Relaxed structures: Ga2AlSb3

One point defect at a time was put into Ga2AlSb3: Al vacancy (site 2 of 2); Sb vacancy (site 4 of 6). The perfect cell has 24 atoms. Its lattice was held, and the atoms relaxed.

Ga2AlSb3 (Pm), relaxed in r2SCAN (VASP):
{"group": "Pm", "cell": {"a": 7.528, "b": 4.354, "c": 10.649, "beta": 90.05}, "sites": [["Al", "1a", 0.3334, 0, 0.6667], ["Al", "1a", 0.6674, 0, 0.3335], ["Ga", "1a", 0.9994, 0, 0], ["Ga", "1b", 0.1664, 0.5, 0.3327], ["Ga", "1b", 0.4998, 0.5, 0.9999], ["Ga", "1b", 0.834, 0.5, 0.6677], ["Sb", "1a", 0.3324, 0, 0.4157], ["Sb", "1a", 0.6664, 0, 0.0827], ["Sb", "1a", 0.9994, 0, 0.7507], ["Sb", "1b", 0.166, 0.5, 0.0829], ["Sb", "1b", 0.5009, 0.5, 0.7501], ["Sb", "1b", 0.8345, 0.5, 0.4175]]}

Ga2AlSb3 (Pm), relaxed in PBEsol (VASP):
{"group": "Pm", "cell": {"a": 7.503, "b": 4.342, "c": 10.614, "beta": 90.09}, "sites": [["Al", "1b", 0.3332, 0.5, 0.6666], ["Al", "1b", 0.6671, 0.5, 0.3337], ["Ga", "1a", 0.1661, 0, 0.3322], ["Ga", "1a", 0.5003, 0, 0.9999], ["Ga", "1a", 0.8341, 0, 0.6679], ["Ga", "1b", 0.9997, 0.5, 0.0001], ["Sb", "1a", 0.1663, 0, 0.0826], ["Sb", "1a", 0.5011, 0, 0.7502], ["Sb", "1a", 0.8347, 0, 0.4179], ["Sb", "1b", 0.3315, 0.5, 0.4153], ["Sb", "1b", 0.6667, 0.5, 0.0826], ["Sb", "1b", 0.999, 0.5, 0.751]]}

A neutral Al vacancy (site 2 of 2) in Ga2AlSb3 (Pm), 24-atom cell, relaxed in r2SCAN (VASP):
23
Lattice="-7.5282 4.3536 -0.0034 7.5282 4.3536 0.0034 -0.0048 -4.3536 -10.6485" pbc="T T T"
Ga -3.801 -2.126 -10.595
Ga -7.469 0 -10.638
Ga -0.002 0 -10.64
Ga -3.801 2.126 -10.595
Sb -1.257 -2.188 -9.765
Sb 2.512 0 -9.757
Sb -1.257 2.188 -9.765
Sb -5.024 0 -9.512
Ga -1.229 -2.153 -7.087
Al 2.467 0 -7.073
Ga -1.229 2.153 -7.087
Sb -2.642 0 -6.292
Sb -6.196 2.025 -6.288
Sb 1.332 2.329 -6.285
Sb -2.505 4.354 -6.247
Ga -6.277 2.163 -3.622
Ga 1.252 2.19 -3.618
Al -2.513 4.354 -3.564
Al 4.985 4.354 -3.577
Sb 0.016 0 -2.695
Sb 0.008 4.354 -2.66
Sb -3.791 2.19 -2.644
Sb 3.737 2.164 -2.641

A neutral Al vacancy (site 2 of 2) in Ga2AlSb3 (Pm), 24-atom cell, relaxed in PBEsol (VASP):
23
Lattice="-7.5029 4.3421 -0.0056 7.5029 4.3421 0.0056 -0.008 -4.3421 -10.6144" pbc="T T T"
Ga -3.813 -2.099 -10.552
Ga -0.016 0 -10.601
Ga -3.813 2.099 -10.552
Sb -1.262 -2.193 -9.724
Sb 2.498 0 -9.709
Sb -1.262 2.193 -9.724
Sb -5.023 0 -9.364
Ga -1.215 -2.129 -7.045
Al 2.432 0 -7.021
Ga -1.215 2.129 -7.045
Sb -2.72 0 -6.308
Sb -6.132 1.935 -6.312
Sb 1.371 2.407 -6.306
Sb -2.497 4.342 -6.24
Al -2.533 0 -3.592
Ga -6.246 2.15 -3.647
Ga 1.257 2.192 -3.641
Al -2.504 4.342 -3.56
Sb 0.029 0 -2.711
Sb -3.779 2.181 -2.624
Sb 3.724 2.161 -2.619
Sb 0.018 4.342 -2.649
Ga -7.415 4.342 -0.013

A neutral Sb vacancy (site 4 of 6) in Ga2AlSb3 (Pm), 24-atom cell, relaxed in r2SCAN (VASP):
23
Lattice="-7.5282 4.3536 -0.0034 7.5282 4.3536 0.0034 -0.0048 -4.3536 -10.6485" pbc="T T T"
Ga 0.073 0 -10.641
Ga -3.925 -1.934 -10.374
Ga -3.925 1.934 -10.374
Sb -1.28 -2.121 -9.732
Sb 2.557 0 -9.741
Sb -1.28 2.121 -9.732
Al -4.823 0 -7.573
Ga -1.163 -2.201 -7.057
Al 2.506 0 -7.087
Ga -1.163 2.201 -7.057
Sb -2.46 0 -6.254
Sb -6.149 2.066 -6.306
Sb 1.379 2.287 -6.303
Sb -2.486 4.354 -6.202
Ga 1.313 2.243 -3.591
Ga 1.313 6.464 -3.591
Al -2.539 4.354 -3.522
Al 4.916 4.354 -3.495
Sb 0.006 0 -2.825
Sb -0.003 4.354 -2.656
Sb 3.734 2.133 -2.498
Sb -3.794 2.221 -2.501
Ga 7.092 4.354 -0.203

A neutral Sb vacancy (site 4 of 6) in Ga2AlSb3 (Pm), 24-atom cell, relaxed in PBEsol (VASP):
23
Lattice="-7.5029 4.3421 -0.0056 7.5029 4.3421 0.0056 -0.008 -4.3421 -10.6144" pbc="T T T"
Ga 0.093 0 -10.587
Ga -3.973 -1.836 -10.208
Ga -3.973 1.836 -10.208
Sb -1.293 -2.104 -9.693
Sb 2.582 0 -9.705
Sb -1.293 2.104 -9.693
Al -4.708 0 -7.86
Al 2.473 0 -7.056
Ga -1.121 -2.196 -7.02
Ga -1.121 2.196 -7.02
Sb -2.474 0 -6.26
Sb -6.072 1.987 -6.318
Sb 1.431 2.356 -6.313
Sb -2.483 4.342 -6.174
Ga 1.329 2.249 -3.601
Ga 1.329 6.435 -3.601
Al -2.548 4.342 -3.497
Al 4.844 4.342 -3.479
Sb -0.013 0 -2.88
Sb -0.004 4.342 -2.635
Sb 3.704 2.111 -2.4
Sb -3.799 2.231 -2.406
Ga 6.983 4.342 -0.253
